Relaxed structures: WMoCuAl5

Biaxial strain was applied to WMoCuAl5 in the (001) plane. Positive strain is tensile. Indices refer to the conventional cell of the ordered crystal (P4/mmm). The atoms and the rest of the lattice relaxed, so that the only stress is the imposed one.

WMoCuAl5 (P4/mmm), -1.6% biaxial strain in the (001) plane, relaxed in PBE (Quantum ESPRESSO) (doubtful):
{"group": "P4/mmm", "cell": {"a": 3.714, "c": 8.344}, "sites": [["Al", "1c", 0.5, 0.5, 0], ["Al", "4i", 0, 0.5, 0.261], ["Cu", "1b", 0, 0, 0.5], ["Mo", "1a", 0, 0, 0], ["W", "1d", 0.5, 0.5, 0.5]]}

WMoCuAl5 (P4/mmm), -0.8% biaxial strain in the (001) plane, relaxed in PBE (Quantum ESPRESSO) (doubtful):
{"group": "P4/mmm", "cell": {"a": 3.744, "c": 8.313}, "sites": [["Al", "1c", 0.5, 0.5, 0], ["Al", "4i", 0, 0.5, 0.2611], ["Cu", "1b", 0, 0, 0.5], ["Mo", "1a", 0, 0, 0], ["W", "1d", 0.5, 0.5, 0.5]]}

WMoCuAl5 (P4/mmm), +0.8% biaxial strain in the (001) plane, relaxed in PBE (Quantum ESPRESSO) (doubtful):
{"group": "P4/mmm", "cell": {"a": 3.805, "c": 8.258}, "sites": [["Al", "1c", 0.5, 0.5, 0], ["Al", "4i", 0, 0.5, 0.2615], ["Cu", "1b", 0, 0, 0.5], ["Mo", "1a", 0, 0, 0], ["W", "1d", 0.5, 0.5, 0.5]]}

WMoCuAl5 (P4/mmm), +1.6% biaxial strain in the (001) plane, relaxed in PBE (Quantum ESPRESSO) (doubtful):
{"group": "P4/mmm", "cell": {"a": 3.835, "c": 8.229}, "sites": [["Al", "1c", 0.5, 0.5, 0], ["Al", "4i", 0, 0.5, 0.2616], ["Cu", "1b", 0, 0, 0.5], ["Mo", "1a", 0, 0, 0], ["W", "1d", 0.5, 0.5, 0.5]]}

WMoCuAl5 (P4/mmm), +1.6% biaxial strain in the (001) plane, other dimensions held, relaxed in PBE (Quantum ESPRESSO) (doubtful):
{"group": "P4/mmm", "cell": {"a": 3.835, "c": 8.287}, "sites": [["Al", "1c", 0.5, 0.5, 0], ["Al", "4i", 0, 0.5, 0.2618], ["Cu", "1b", 0, 0, 0.5], ["Mo", "1a", 0, 0, 0], ["W", "1d", 0.5, 0.5, 0.5]]}
